Relaxed structures: SnSi2

Hydrostatic pressure was applied to SnSi2. The atoms and the lattice relaxed at each pressure.

SnSi2 (Imma), relaxed in mBEEF (VASP):
{"group": "Imma", "cell": {"a": 4.041, "b": 12.319, "c": 5.805}, "sites": [["Si", "8h", 0, 0.0695, 0.1387], ["Sn", "4e", 0, 0.25, 0.9091]]}

SnSi2 (Imma), at 0.5 GPa, relaxed in r2SCAN (VASP):
{"group": "Imma", "cell": {"a": 4.045, "b": 12.315, "c": 5.81}, "sites": [["Si", "8h", 0, 0.0694, 0.8611], ["Sn", "4e", 0, 0.25, 0.0897]]}

SnSi2 (Imma), at 0.5 GPa, relaxed in PBEsol (Quantum ESPRESSO):
{"group": "Imma", "cell": {"a": 4.011, "b": 12.292, "c": 5.801}, "sites": [["Si", "8h", 0, 0.0691, 0.8609], ["Sn", "4e", 0, 0.25, 0.0871]]}

SnSi2 (Imma), at 0.5 GPa, relaxed in mBEEF (VASP):
{"group": "Imma", "cell": {"a": 4.03, "b": 12.292, "c": 5.794}, "sites": [["Si", "8h", 0, 0.0695, 0.8613], ["Sn", "4e", 0, 0.25, 0.0907]]}

SnSi2 (Imma), at 1 GPa, relaxed in r2SCAN (VASP):
{"group": "Imma", "cell": {"a": 4.035, "b": 12.288, "c": 5.798}, "sites": [["Si", "8h", 0, 0.0694, 0.139], ["Sn", "4e", 0, 0.25, 0.9106]]}

SnSi2 (Imma), at 1 GPa, relaxed in PBEsol (Quantum ESPRESSO):
{"group": "Imma", "cell": {"a": 3.999, "b": 12.268, "c": 5.79}, "sites": [["Si", "8h", 0, 0.0691, 0.1391], ["Sn", "4e", 0, 0.25, 0.9133]]}

SnSi2 (Imma), at 1 GPa, relaxed in mBEEF (VASP):
{"group": "Imma", "cell": {"a": 4.02, "b": 12.266, "c": 5.783}, "sites": [["Si", "8h", 0, 0.0694, 0.8612], ["Sn", "4e", 0, 0.25, 0.0905]]}

SnSi2 (Imma), at 2 GPa, relaxed in r2SCAN (VASP):
{"group": "Imma", "cell": {"a": 4.016, "b": 12.24, "c": 5.777}, "sites": [["Si", "8h", 0, 0.0693, 0.1391], ["Sn", "4e", 0, 0.25, 0.911]]}

SnSi2 (Imma), at 2 GPa, relaxed in PBEsol (Quantum ESPRESSO):
{"group": "Imma", "cell": {"a": 3.975, "b": 12.224, "c": 5.77}, "sites": [["Si", "8h", 0, 0.069, 0.8609], ["Sn", "4e", 0, 0.25, 0.0859]]}

SnSi2 (Imma), at 2 GPa, relaxed in mBEEF (VASP):
{"group": "Imma", "cell": {"a": 4.0, "b": 12.217, "c": 5.761}, "sites": [["Si", "8h", 0, 0.0694, 0.1389], ["Sn", "4e", 0, 0.25, 0.91]]}
